Trigonal Pt2Cu7 from first principles

Pt2Cu7 was built from Ni2Cu7 (P-31m) by replacing Ni by Pt.

The geometry is from r2SCAN (our DFT code, 500 eV cutoff) under symmetry constraints. Values from the hybrid HSE06 (our DFT code), PBEsol (our DFT code) and the machine-learned potential SevenNet-l3i5 follow a separate relaxation.

Computing times, on virtual CPUs of a shared AMD EPYC server
Method | k-points | One run
r2SCAN (our DFT code) | 9×9×5 | 70 s on 1 CPU
PBEsol (our DFT code) | 9×9×5 | 45 s on 1 CPU
r2SCAN+rVV10 (our DFT code) | 9×9×5 | 43 s on 1 CPU
mBEEF (VASP) | 9×9×5 | not given
HSE06 (our DFT code) | 9×9×5 | 41 s on 8 CPUs
SevenNet-l3i5 | n/a | 1.4 s on 1 CPU
One run is the wall time to compute the 9-atom cell from scratch, at fixed geometry with those k-points, plus any analysis of its bands, orbitals and charges, which differs between methods.

HSE06 tends to make a metal's bands too wide and its moments too large, so a GGA is often nearer to measurement. The density of states is a broadened average over interpolated bands, and can be 20% or more from the value at the Fermi level itself.

The crystal is trigonal (P-31m). Its primitive cell in POSCAR format:
Pt2Cu7
1.0
4.5483 0 0
-2.2742 3.939 0
0 0 6.2935
Pt Cu
2 7
Direct
0.3333 0.6667 0
0.6667 0.3333 0
0 0 0
0.3298 0 0.342
0.6702 0 0.658
0 0.3298 0.342
0 0.6702 0.658
0.6702 0.6702 0.342
0.3298 0.3298 0.658

Formation energy (eV/atom): r2SCAN gives −0.079, HSE06 gives −0.108, PBEsol gives −0.060, SevenNet-l3i5 gives −0.088
Volume per atom (Å³): r2SCAN gives 12.53, HSE06 gives 12.86, PBEsol gives 12.35, SevenNet-l3i5 gives 12.79
Bulk modulus (GPa): r2SCAN gives 185, PBEsol gives 194, SevenNet-l3i5 gives 191
Density of states at E_F (states/eV per atom): r2SCAN gives 0.39, HSE06 gives 0.29, PBEsol gives 0.43
Shear modulus (GPa): r2SCAN gives 60, PBEsol gives 64, SevenNet-l3i5 gives 52
Debye temperature from elasticity (K): r2SCAN gives 319, PBEsol gives 328, SevenNet-l3i5 gives 299
Highest phonon at Γ (cm⁻¹): PBEsol gives 247, SevenNet-l3i5 gives 257

It has no band gap in r2SCAN, and the states at the Fermi level are mainly Pt d and Cu d. It has none in HSE06 either.

At 0 K, PBEsol finds no imaginary vibration at the zone centre.